Relaxed structures: Sb2SeTe2

A uniaxial stress strained Sb2SeTe2 along [0001]. Positive strain is tensile. The atoms and the rest of the lattice relaxed, so that the only stress is the imposed one.

Sb2SeTe2 (R-3m), relaxed in LDA (GPAW):
{"group": "R-3m", "cell": {"a": 4.154, "c": 28.893}, "sites": [["Sb", "6c", 0, 0, 0.1062], ["Se", "3b", 0, 0, 0.5], ["Te", "6c", 0, 0, 0.2869]]}

Sb2SeTe2 (R-3m), +1.2% uniaxial strain along [0001], relaxed in PBE+D3(BJ) (VASP):
{"group": "R-3m", "cell": {"a": 4.175, "c": 29.657}, "sites": [["Sb", "6c", 0, 0, 0.1067], ["Se", "3b", 0, 0, 0.5], ["Te", "6c", 0, 0, 0.286]]}

Sb2SeTe2 (R-3m), +1.2% uniaxial strain along [0001], relaxed in LDA (GPAW):
{"group": "R-3m", "cell": {"a": 4.141, "c": 29.244}, "sites": [["Sb", "6c", 0, 0, 0.1065], ["Se", "3b", 0, 0, 0.5], ["Te", "6c", 0, 0, 0.2862]]}

Sb2SeTe2 (R-3m), +2.4% uniaxial strain along [0001], relaxed in PBE+D3(BJ) (VASP):
{"group": "R-3m", "cell": {"a": 4.166, "c": 30.009}, "sites": [["Sb", "6c", 0, 0, 0.107], ["Se", "3b", 0, 0, 0.5], ["Te", "6c", 0, 0, 0.2852]]}

Sb2SeTe2 (R-3m), +2.4% uniaxial strain along [0001], relaxed in LDA (CP2K):
{"group": "R-3m", "cell": {"a": 4.16, "c": 29.923}, "sites": [["Sb", "6c", 0, 0, 0.1074], ["Se", "3b", 0, 0, 0.5], ["Te", "6c", 0, 0, 0.2843]]}

Sb2SeTe2 (R-3m), +3.6% uniaxial strain along [0001], relaxed in PBE+D3(BJ) (VASP):
{"group": "R-3m", "cell": {"a": 4.157, "c": 30.36}, "sites": [["Sb", "6c", 0, 0, 0.1074], ["Se", "3b", 0, 0, 0.5], ["Te", "6c", 0, 0, 0.2843]]}

Sb2SeTe2 (R-3m), +3.6% uniaxial strain along [0001], relaxed in r2SCAN+D3(BJ) (VASP):
{"group": "R-3m", "cell": {"a": 4.173, "c": 31.42}, "sites": [["Sb", "6c", 0, 0, 0.1092], ["Se", "3b", 0, 0, 0.5], ["Te", "6c", 0, 0, 0.2797]]}

Sb2SeTe2 (R-3m), +3.6% uniaxial strain along [0001], relaxed in LDA (CP2K):
{"group": "R-3m", "cell": {"a": 4.151, "c": 30.274}, "sites": [["Sb", "6c", 0, 0, 0.1078], ["Se", "3b", 0, 0, 0.5], ["Te", "6c", 0, 0, 0.2834]]}

Sb2SeTe2 (R-3m), +3.6% uniaxial strain along [0001], other dimensions held, relaxed in PBE+D3(BJ) (VASP):
{"group": "R-3m", "cell": {"a": 4.188, "c": 30.36}, "sites": [["Sb", "6c", 0, 0, 0.1077], ["Se", "3b", 0, 0, 0.5], ["Te", "6c", 0, 0, 0.2837]]}

Sb2SeTe2 (R-3m), +3.6% uniaxial strain along [0001], other dimensions held, relaxed in LDA (CP2K):
{"group": "R-3m", "cell": {"a": 4.18, "c": 30.274}, "sites": [["Sb", "6c", 0, 0, 0.1081], ["Se", "3b", 0, 0, 0.5], ["Te", "6c", 0, 0, 0.2828]]}
